Relaxed structures: Hg7Se2Te5

In Hg7Se2Te5, every Hg atom was replaced by Mg, Zn or Cd. Each began in the structure of Hg7Se2Te5, and the atoms and the lattice relaxed within its symmetry.

Cd7Se2Te5 (R3m), held on the lattice of Hg7Se2Te5, relaxed in PBE (VASP):
{"group": "R3m", "cell": {"a": 4.634, "c": 79.319}, "sites": [["Cd", "3a", 0, 0, 0.1444], ["Cd", "3a", 0, 0, 0.2865], ["Cd", "3a", 0, 0, 0.4286], ["Cd", "3a", 0, 0, 0.5707], ["Cd", "3a", 0, 0, 0.7128], ["Cd", "3a", 0, 0, 0.8602], ["Cd", "3a", 0, 0, 0.997], ["Se", "3a", 0, 0, 0.3206], ["Se", "3a", 0, 0, 0.8942], ["Te", "3a", 0, 0, 0.0334], ["Te", "3a", 0, 0, 0.1807], ["Te", "3a", 0, 0, 0.4649], ["Te", "3a", 0, 0, 0.607], ["Te", "3a", 0, 0, 0.7491]]}
